Relaxed structures: Zn3Sn

In Zn3Sn, every Sn atom was replaced by Ge, Cd, In or Bi. Each began in the structure of Zn3Sn, and the atoms and the lattice relaxed within its symmetry.

Zn3Sn (I4/mmm), unstable to distortion according to a learned potential, relaxed in r2SCAN (VASP):
{"group": "I4/mmm", "cell": {"a": 4.126, "c": 8.301}, "sites": [["Sn", "2a", 0, 0, 0], ["Zn", "2b", 0, 0, 0.5], ["Zn", "4d", 0, 0.5, 0.25]]}

Zn3Sn (I4/mmm), unstable to distortion according to a learned potential, relaxed in PBE (VASP):
{"group": "I4/mmm", "cell": {"a": 4.22, "c": 8.389}, "sites": [["Sn", "2a", 0, 0, 0], ["Zn", "2b", 0, 0, 0.5], ["Zn", "4d", 0, 0.5, 0.25]]}

Zn3Sn (I4/mmm), unstable to distortion according to a learned potential, relaxed in AM05 (SIESTA):
{"group": "I4/mmm", "cell": {"a": 4.063, "c": 8.119}, "sites": [["Sn", "2a", 0, 0, 0], ["Zn", "2b", 0, 0, 0.5], ["Zn", "4d", 0, 0.5, 0.25]]}

Zn3Ge (I4/mmm), relaxed in r2SCAN (VASP):
{"group": "I4/mmm", "cell": {"a": 3.951, "c": 7.958}, "sites": [["Ge", "2a", 0, 0, 0], ["Zn", "2b", 0, 0, 0.5], ["Zn", "4d", 0, 0.5, 0.25]]}

Zn3Ge (I4/mmm), relaxed in PBE (VASP):
{"group": "I4/mmm", "cell": {"a": 4.025, "c": 8.095}, "sites": [["Ge", "2a", 0, 0, 0], ["Zn", "2b", 0, 0, 0.5], ["Zn", "4d", 0, 0.5, 0.25]]}

Zn3Ge (I4/mmm), relaxed in AM05 (SIESTA):
{"group": "I4/mmm", "cell": {"a": 3.911, "c": 7.833}, "sites": [["Ge", "2a", 0, 0, 0], ["Zn", "2b", 0, 0, 0.5], ["Zn", "4d", 0, 0.5, 0.25]]}

Zn3Cd (I4/mmm), unstable to distortion according to a learned potential, relaxed in r2SCAN (VASP):
{"group": "I4/mmm", "cell": {"a": 4.018, "c": 8.094}, "sites": [["Cd", "2a", 0, 0, 0], ["Zn", "2b", 0, 0, 0.5], ["Zn", "4d", 0, 0.5, 0.25]]}

Zn3Cd (I4/mmm), unstable to distortion according to a learned potential, relaxed in PBE (VASP):
{"group": "I4/mmm", "cell": {"a": 4.117, "c": 8.173}, "sites": [["Cd", "2a", 0, 0, 0], ["Zn", "2b", 0, 0, 0.5], ["Zn", "4d", 0, 0.5, 0.25]]}

Zn3Cd (I4/mmm), unstable to distortion according to a learned potential, relaxed in AM05 (SIESTA):
{"group": "I4/mmm", "cell": {"a": 3.945, "c": 7.938}, "sites": [["Cd", "2a", 0, 0, 0], ["Zn", "2b", 0, 0, 0.5], ["Zn", "4d", 0, 0.5, 0.25]]}

Zn3In (I4/mmm), unstable to distortion according to a learned potential, relaxed in r2SCAN (VASP):
{"group": "I4/mmm", "cell": {"a": 4.111, "c": 8.139}, "sites": [["In", "2a", 0, 0, 0], ["Zn", "2b", 0, 0, 0.5], ["Zn", "4d", 0, 0.5, 0.25]]}

Zn3In (I4/mmm), unstable to distortion according to a learned potential, relaxed in PBE (VASP):
{"group": "I4/mmm", "cell": {"a": 4.185, "c": 8.29}, "sites": [["In", "2a", 0, 0, 0], ["Zn", "2b", 0, 0, 0.5], ["Zn", "4d", 0, 0.5, 0.25]]}

Zn3In (I4/mmm), unstable to distortion according to a learned potential, relaxed in AM05 (SIESTA):
{"group": "I4/mmm", "cell": {"a": 4.047, "c": 8.002}, "sites": [["In", "2a", 0, 0, 0], ["Zn", "2b", 0, 0, 0.5], ["Zn", "4d", 0, 0.5, 0.25]]}

Zn3Bi (I4/mmm), unstable to distortion according to a learned potential, relaxed in r2SCAN (VASP):
{"group": "I4/mmm", "cell": {"a": 4.305, "c": 8.521}, "sites": [["Bi", "2a", 0, 0, 0], ["Zn", "2b", 0, 0, 0.5], ["Zn", "4d", 0, 0.5, 0.25]]}

Zn3Bi (I4/mmm), unstable to distortion according to a learned potential, relaxed in PBE (VASP):
{"group": "I4/mmm", "cell": {"a": 4.369, "c": 8.642}, "sites": [["Bi", "2a", 0, 0, 0], ["Zn", "2b", 0, 0, 0.5], ["Zn", "4d", 0, 0.5, 0.25]]}

Zn3Bi (I4/mmm), unstable to distortion according to a learned potential, relaxed in AM05 (SIESTA):
{"group": "I4/mmm", "cell": {"a": 4.23, "c": 8.353}, "sites": [["Bi", "2a", 0, 0, 0], ["Zn", "2b", 0, 0, 0.5], ["Zn", "4d", 0, 0.5, 0.25]]}

Zn3Bi (I4/mmm), held on the lattice of Zn3Sn, relaxed in r2SCAN (VASP):
{"group": "I4/mmm", "cell": {"a": 4.126, "c": 8.297}, "sites": [["Bi", "2a", 0, 0, 0], ["Zn", "2b", 0, 0, 0.5], ["Zn", "4d", 0, 0.5, 0.25]]}

Zn3Bi (I4/mmm), held on the lattice of Zn3Sn, relaxed in PBE (VASP):
{"group": "I4/mmm", "cell": {"a": 4.22, "c": 8.389}, "sites": [["Bi", "2a", 0, 0, 0], ["Zn", "2b", 0, 0, 0.5], ["Zn", "4d", 0, 0.5, 0.25]]}

Zn3Bi (I4/mmm), held on the lattice of Zn3Sn, relaxed in AM05 (SIESTA):
{"group": "I4/mmm", "cell": {"a": 4.063, "c": 8.12}, "sites": [["Bi", "2a", 0, 0, 0], ["Zn", "2b", 0, 0, 0.5], ["Zn", "4d", 0, 0.5, 0.25]]}
